Orthorhombic Mn2ZrCSi from first principles

The starting structure is a calculated one, made by putting other elements into a structure from the Materials Project or the Crystallography Open Database and relaxing it with the learned potential PET-OMat.

Method
VASP relaxed the cell in r2SCAN, with PBE PAW potentials (C, Si, Mn_pv, Zr_sv), a 520 eV cutoff, Gaussian smearing of 0.1 eV. That geometry also served for mTASK (VASP). A copy was also relaxed with PBEsol (Quantum ESPRESSO).

Computing times, on virtual CPUs of a shared Intel Xeon server
Method | k-points | One run
r2SCAN (VASP) | 9×9×5 | not given
r2SCAN (GPAW) | 9×9×5 | 8.2 min on 8 CPUs
PBEsol (Quantum ESPRESSO) | 9×9×5 | not given
mTASK (VASP) | 9×9×5 | not given
One run is the wall time to compute the 10-atom cell from scratch, at fixed geometry with those k-points, plus any analysis of its bands, orbitals and charges, which differs between methods.

r2SCAN tends to overstate a metal's moments. The formation energy's elemental references include diamond-cubic C and antiferromagnetic fcc Mn. mTASK is a more strongly nonlocal form of the meta-GGA TASK, made for the gaps of low-dimensional materials. The density of states is a broadened average over interpolated bands, and can be 20% or more from the value at the Fermi level itself. The spins were started parallel.

Structure
Orthorhombic, Cmcm (No. 63), with a = 3.481 Å, b = 10.598 Å, c = 6.911 Å
C 4a (0, 0, 0)
Si 4c (0, 0.2586, 1/4)
Mn 8f (0, 0.1677, 0.560)
Zr 4c (0, 0.5356, 1/4)

Properties
Method | Formation energy (eV/atom) | Spin moment per atom (μB) | Volume per atom (Å³) | Density of states within 0.4 eV of E_F (states/eV per atom)
r2SCAN | −0.503 | 0.69 | 12.75 | 0.55
PBEsol | −0.598 | 0.37 | 12.23 | 0.70
mTASK | n/a | 1.00 | n/a | 0.52

It has no band gap in r2SCAN, and the states at the Fermi level are mainly Mn d. In GPAW, r2SCAN gives a spin moment per atom of 0.61 μB.